Relaxed structures: SnSi5

Biaxial strain was applied to SnSi5 in the (001) plane. Positive strain is tensile. The atoms and the rest of the lattice relaxed, so that the only stress is the imposed one.

SnSi5 (P21/m), relaxed in LDA (VASP):
{"group": "P2_1/m", "cell": {"a": 5.589, "b": 3.95, "c": 11.886, "beta": 90.07}, "sites": [["Si", "2e", 0.1143, 0.75, 0.5068], ["Si", "2e", 0.1175, 0.75, 0.8422], ["Si", "2e", 0.1186, 0.75, 0.1519], ["Si", "2e", 0.3326, 0.75, 0.6737], ["Si", "2e", 0.3808, 0.75, 0.9973], ["Sn", "2e", 0.3832, 0.75, 0.3305]]}

SnSi5 (P21/m), relaxed in r2SCAN+rVV10 (VASP):
{"group": "P2_1/m", "cell": {"a": 5.617, "b": 3.964, "c": 11.931, "beta": 90.07}, "sites": [["Si", "2e", 0.1142, 0.75, 0.5069], ["Si", "2e", 0.1177, 0.75, 0.8421], ["Si", "2e", 0.1186, 0.75, 0.152], ["Si", "2e", 0.3324, 0.75, 0.6736], ["Si", "2e", 0.3805, 0.75, 0.9974], ["Sn", "2e", 0.3836, 0.75, 0.3306]]}

SnSi5 (P21/m), -2% biaxial strain in the (001) plane, relaxed in r2SCAN (VASP):
{"group": "P2_1/m", "cell": {"a": 5.512, "b": 3.891, "c": 12.072, "beta": 90.09}, "sites": [["Si", "2e", 0.1166, 0.75, 0.5071], ["Si", "2e", 0.1194, 0.75, 0.8417], ["Si", "2e", 0.1207, 0.75, 0.1521], ["Si", "2e", 0.3309, 0.75, 0.6737], ["Si", "2e", 0.3788, 0.75, 0.9973], ["Sn", "2e", 0.3799, 0.75, 0.3306]]}

SnSi5 (P21/m), -2% biaxial strain in the (001) plane, relaxed in PBEsol (GPAW):
{"group": "P2_1/m", "cell": {"a": 5.505, "b": 3.886, "c": 12.099, "beta": 90.1}, "sites": [["Si", "2e", 0.1181, 0.75, 0.507], ["Si", "2e", 0.1197, 0.75, 0.842], ["Si", "2e", 0.1214, 0.75, 0.152], ["Si", "2e", 0.3297, 0.75, 0.674], ["Si", "2e", 0.3789, 0.75, 0.9972], ["Sn", "2e", 0.3778, 0.75, 0.3304]]}

SnSi5 (P21/m), -2% biaxial strain in the (001) plane, relaxed in LDA (VASP):
{"group": "P2_1/m", "cell": {"a": 5.478, "b": 3.87, "c": 12.06, "beta": 90.11}, "sites": [["Si", "2e", 0.1176, 0.75, 0.5074], ["Si", "2e", 0.1195, 0.75, 0.8423], ["Si", "2e", 0.1211, 0.75, 0.1514], ["Si", "2e", 0.3281, 0.75, 0.6743], ["Si", "2e", 0.3791, 0.75, 0.9971], ["Sn", "2e", 0.3777, 0.75, 0.3304]]}

SnSi5 (P21/m), -2% biaxial strain in the (001) plane, relaxed in r2SCAN+rVV10 (VASP):
{"group": "P2_1/m", "cell": {"a": 5.506, "b": 3.886, "c": 12.068, "beta": 90.1}, "sites": [["Si", "2e", 0.1165, 0.75, 0.5074], ["Si", "2e", 0.1192, 0.75, 0.842], ["Si", "2e", 0.1206, 0.75, 0.1517], ["Si", "2e", 0.3294, 0.75, 0.674], ["Si", "2e", 0.379, 0.75, 0.9972], ["Sn", "2e", 0.3797, 0.75, 0.3306]]}

SnSi5 (P21/m), -1% biaxial strain in the (001) plane, relaxed in r2SCAN (VASP):
{"group": "P2_1/m", "cell": {"a": 5.568, "b": 3.931, "c": 12.003, "beta": 90.08}, "sites": [["Si", "2e", 0.1155, 0.75, 0.5068], ["Si", "2e", 0.1186, 0.75, 0.8418], ["Si", "2e", 0.1197, 0.75, 0.1523], ["Si", "2e", 0.3324, 0.75, 0.6735], ["Si", "2e", 0.3796, 0.75, 0.9974], ["Sn", "2e", 0.3819, 0.75, 0.3306]]}

SnSi5 (P21/m), -1% biaxial strain in the (001) plane, relaxed in PBEsol (GPAW):
{"group": "P2_1/m", "cell": {"a": 5.562, "b": 3.925, "c": 11.998, "beta": 90.08}, "sites": [["Si", "2e", 0.1159, 0.75, 0.5067], ["Si", "2e", 0.1185, 0.75, 0.8419], ["Si", "2e", 0.1199, 0.75, 0.1523], ["Si", "2e", 0.3326, 0.75, 0.6736], ["Si", "2e", 0.3798, 0.75, 0.9973], ["Sn", "2e", 0.3811, 0.75, 0.3305]]}

SnSi5 (P21/m), -1% biaxial strain in the (001) plane, relaxed in LDA (VASP):
{"group": "P2_1/m", "cell": {"a": 5.534, "b": 3.91, "c": 11.967, "beta": 90.1}, "sites": [["Si", "2e", 0.1159, 0.75, 0.5071], ["Si", "2e", 0.1183, 0.75, 0.8424], ["Si", "2e", 0.1196, 0.75, 0.1515], ["Si", "2e", 0.3302, 0.75, 0.6741], ["Si", "2e", 0.3802, 0.75, 0.9972], ["Sn", "2e", 0.3804, 0.75, 0.3304]]}

SnSi5 (P21/m), -1% biaxial strain in the (001) plane, relaxed in r2SCAN+rVV10 (VASP):
{"group": "P2_1/m", "cell": {"a": 5.562, "b": 3.925, "c": 11.995, "beta": 90.09}, "sites": [["Si", "2e", 0.1152, 0.75, 0.5071], ["Si", "2e", 0.1184, 0.75, 0.8421], ["Si", "2e", 0.1195, 0.75, 0.1518], ["Si", "2e", 0.3311, 0.75, 0.6738], ["Si", "2e", 0.3798, 0.75, 0.9973], ["Sn", "2e", 0.3818, 0.75, 0.3306]]}

SnSi5 (P21/m), +1% biaxial strain in the (001) plane, relaxed in r2SCAN (VASP):
{"group": "P2_1/m", "cell": {"a": 5.681, "b": 4.01, "c": 11.886, "beta": 90.06}, "sites": [["Si", "2e", 0.1136, 0.75, 0.5064], ["Si", "2e", 0.1173, 0.75, 0.8418], ["Si", "2e", 0.1181, 0.75, 0.1526], ["Si", "2e", 0.3348, 0.75, 0.6731], ["Si", "2e", 0.3807, 0.75, 0.9975], ["Sn", "2e", 0.3854, 0.75, 0.3307]]}

SnSi5 (P21/m), +1% biaxial strain in the (001) plane, relaxed in PBEsol (GPAW):
{"group": "P2_1/m", "cell": {"a": 5.674, "b": 4.005, "c": 11.864, "beta": 90.06}, "sites": [["Si", "2e", 0.1137, 0.75, 0.5062], ["Si", "2e", 0.117, 0.75, 0.842], ["Si", "2e", 0.1181, 0.75, 0.1526], ["Si", "2e", 0.3354, 0.75, 0.6732], ["Si", "2e", 0.3812, 0.75, 0.9975], ["Sn", "2e", 0.3849, 0.75, 0.3306]]}

SnSi5 (P21/m), +1% biaxial strain in the (001) plane, relaxed in LDA (VASP):
{"group": "P2_1/m", "cell": {"a": 5.645, "b": 3.989, "c": 11.822, "beta": 90.06}, "sites": [["Si", "2e", 0.1133, 0.75, 0.5065], ["Si", "2e", 0.1168, 0.75, 0.8423], ["Si", "2e", 0.1177, 0.75, 0.152], ["Si", "2e", 0.3339, 0.75, 0.6735], ["Si", "2e", 0.3814, 0.75, 0.9974], ["Sn", "2e", 0.385, 0.75, 0.3305]]}

SnSi5 (P21/m), +1% biaxial strain in the (001) plane, relaxed in r2SCAN+rVV10 (VASP):
{"group": "P2_1/m", "cell": {"a": 5.675, "b": 4.005, "c": 11.871, "beta": 90.06}, "sites": [["Si", "2e", 0.1133, 0.75, 0.5067], ["Si", "2e", 0.1171, 0.75, 0.8421], ["Si", "2e", 0.1178, 0.75, 0.1522], ["Si", "2e", 0.3337, 0.75, 0.6734], ["Si", "2e", 0.381, 0.75, 0.9975], ["Sn", "2e", 0.3853, 0.75, 0.3306]]}

SnSi5 (P21/m), +2% biaxial strain in the (001) plane, relaxed in r2SCAN (VASP):
{"group": "P2_1/m", "cell": {"a": 5.737, "b": 4.05, "c": 11.836, "beta": 90.05}, "sites": [["Si", "2e", 0.1129, 0.75, 0.5062], ["Si", "2e", 0.1168, 0.75, 0.8418], ["Si", "2e", 0.1176, 0.75, 0.1527], ["Si", "2e", 0.3357, 0.75, 0.6729], ["Si", "2e", 0.3811, 0.75, 0.9976], ["Sn", "2e", 0.3869, 0.75, 0.3307]]}

SnSi5 (P21/m), +2% biaxial strain in the (001) plane, relaxed in PBEsol (GPAW):
{"group": "P2_1/m", "cell": {"a": 5.73, "b": 4.044, "c": 11.809, "beta": 90.05}, "sites": [["Si", "2e", 0.1129, 0.75, 0.506], ["Si", "2e", 0.1164, 0.75, 0.842], ["Si", "2e", 0.1174, 0.75, 0.1527], ["Si", "2e", 0.3364, 0.75, 0.673], ["Si", "2e", 0.3817, 0.75, 0.9975], ["Sn", "2e", 0.3866, 0.75, 0.3306]]}

SnSi5 (P21/m), +2% biaxial strain in the (001) plane, relaxed in LDA (VASP):
{"group": "P2_1/m", "cell": {"a": 5.701, "b": 4.028, "c": 11.766, "beta": 90.05}, "sites": [["Si", "2e", 0.1125, 0.75, 0.5063], ["Si", "2e", 0.1163, 0.75, 0.8422], ["Si", "2e", 0.1171, 0.75, 0.1522], ["Si", "2e", 0.335, 0.75, 0.6732], ["Si", "2e", 0.3819, 0.75, 0.9975], ["Sn", "2e", 0.3867, 0.75, 0.3305]]}

SnSi5 (P21/m), +2% biaxial strain in the (001) plane, relaxed in r2SCAN+rVV10 (VASP):
{"group": "P2_1/m", "cell": {"a": 5.731, "b": 4.044, "c": 11.819, "beta": 90.05}, "sites": [["Si", "2e", 0.1125, 0.75, 0.5064], ["Si", "2e", 0.1166, 0.75, 0.8421], ["Si", "2e", 0.1172, 0.75, 0.1524], ["Si", "2e", 0.3348, 0.75, 0.6731], ["Si", "2e", 0.3814, 0.75, 0.9976], ["Sn", "2e", 0.3869, 0.75, 0.3307]]}

SnSi5 (P21/m), +2% biaxial strain in the (001) plane, other dimensions held, relaxed in r2SCAN (VASP):
{"group": "P2_1/m", "cell": {"a": 5.737, "b": 4.05, "c": 11.943, "beta": 90.07}, "sites": [["Si", "2e", 0.1134, 0.75, 0.5063], ["Si", "2e", 0.1173, 0.75, 0.8417], ["Si", "2e", 0.1181, 0.75, 0.1527], ["Si", "2e", 0.3352, 0.75, 0.6729], ["Si", "2e", 0.3805, 0.75, 0.9976], ["Sn", "2e", 0.3863, 0.75, 0.3307]]}

SnSi5 (P21/m), +2% biaxial strain in the (001) plane, other dimensions held, relaxed in PBEsol (GPAW):
{"group": "P2_1/m", "cell": {"a": 5.73, "b": 4.044, "c": 11.921, "beta": 90.05}, "sites": [["Si", "2e", 0.1135, 0.75, 0.5061], ["Si", "2e", 0.117, 0.75, 0.8418], ["Si", "2e", 0.118, 0.75, 0.1527], ["Si", "2e", 0.3358, 0.75, 0.673], ["Si", "2e", 0.381, 0.75, 0.9975], ["Sn", "2e", 0.3859, 0.75, 0.3306]]}

SnSi5 (P21/m), +2% biaxial strain in the (001) plane, other dimensions held, relaxed in LDA (VASP):
{"group": "P2_1/m", "cell": {"a": 5.701, "b": 4.028, "c": 11.887, "beta": 90.03}, "sites": [["Si", "2e", 0.1132, 0.75, 0.5064], ["Si", "2e", 0.1169, 0.75, 0.8421], ["Si", "2e", 0.1177, 0.75, 0.1522], ["Si", "2e", 0.3344, 0.75, 0.6732], ["Si", "2e", 0.3811, 0.75, 0.9974], ["Sn", "2e", 0.3859, 0.75, 0.3305]]}

SnSi5 (P21/m), +2% biaxial strain in the (001) plane, other dimensions held, relaxed in r2SCAN+rVV10 (VASP):
{"group": "P2_1/m", "cell": {"a": 5.731, "b": 4.044, "c": 11.935, "beta": 90.06}, "sites": [["Si", "2e", 0.1131, 0.75, 0.5066], ["Si", "2e", 0.1171, 0.75, 0.8419], ["Si", "2e", 0.1178, 0.75, 0.1524], ["Si", "2e", 0.3342, 0.75, 0.6732], ["Si", "2e", 0.3808, 0.75, 0.9975], ["Sn", "2e", 0.3862, 0.75, 0.3307]]}
